Relaxed structures: SrBiVO5

In SrBiVO5, a fraction x of the Bi atoms was replaced by Sb. Every composition used one cell of 16 atoms with 2 of these sites, and the atoms and the lattice relaxed.

SrBiVO5 (P-1), relaxed in PBEsol (GPAW):
{"group": "P-1", "cell": {"a": 5.8, "b": 7.032, "c": 7.136, "alpha": 104.88, "beta": 111.65, "gamma": 99.41}, "sites": [["Bi", "2i", 0.4125, 0.7472, 0.9729], ["O", "2i", 0.0438, 0.4054, 0.2023], ["O", "2i", 0.0504, 0.2245, 0.6295], ["O", "2i", 0.258, 0.9987, 0.9707], ["O", "2i", 0.373, 0.6698, 0.6277], ["O", "2i", 0.3869, 0.804, 0.3062], ["Sr", "2i", 0.1865, 0.1131, 0.3257], ["V", "2i", 0.179, 0.6566, 0.3724]]}

SrBiVO5 (P-1), relaxed in r2SCAN (VASP):
{"group": "P-1", "cell": {"a": 5.828, "b": 7.076, "c": 7.169, "alpha": 105.28, "beta": 111.42, "gamma": 99.35}, "sites": [["Bi", "2i", 0.4132, 0.7476, 0.9712], ["O", "2i", 0.0455, 0.4054, 0.2007], ["O", "2i", 0.0506, 0.2257, 0.6321], ["O", "2i", 0.2595, 0.9976, 0.9703], ["O", "2i", 0.3701, 0.6705, 0.6252], ["O", "2i", 0.3866, 0.8028, 0.3049], ["Sr", "2i", 0.1858, 0.1137, 0.3263], ["V", "2i", 0.179, 0.6562, 0.3701]]}

Sr2BiSbV2O10 (P1), relaxed in PBEsol (GPAW):
16
Lattice="5.8078 -0.1964 0.0333 -0.9804 6.9167 0.0355 -2.6714 -2.2923 6.1803" pbc="T T T"
Bi 3.111 1.61 0.229
O 3.2 6.673 0.234
O -0.689 2.29 1.29
O 0.642 4.766 1.935
Sr 0.097 -0.039 2
O 2.284 1.322 2.345
V -0.589 3.649 2.355
O 3.791 4.317 2.368
O -1.628 0.09 3.848
V 2.754 0.779 3.912
O -0.197 3.165 3.987
Sr 2.06 4.428 4.217
O 1.515 -0.36 4.341
O 2.898 2.113 4.981
Sb -0.934 2.946 5.967
O -2.045 4.591 6.018

Sr2BiSbV2O10 (P1), relaxed in r2SCAN (VASP):
16
Lattice="5.8369 -0.1918 0.0375 -0.978 6.9659 0.0118 -2.6837 -2.3326 6.2107" pbc="T T T"
Bi 3.119 1.618 0.234
O 3.214 6.732 0.204
O -0.686 2.301 1.287
O 0.641 4.784 1.935
Sr 0.094 -0.048 2.007
V -0.59 3.667 2.345
O 2.31 1.31 2.364
O 3.813 4.341 2.35
O -1.635 0.073 3.873
V 2.772 0.773 3.939
O -0.213 3.191 3.988
Sr 2.082 4.448 4.216
O 1.529 -0.358 4.375
O 2.925 2.118 4.995
Sb -0.916 2.956 5.957
O -2.036 4.593 6.023
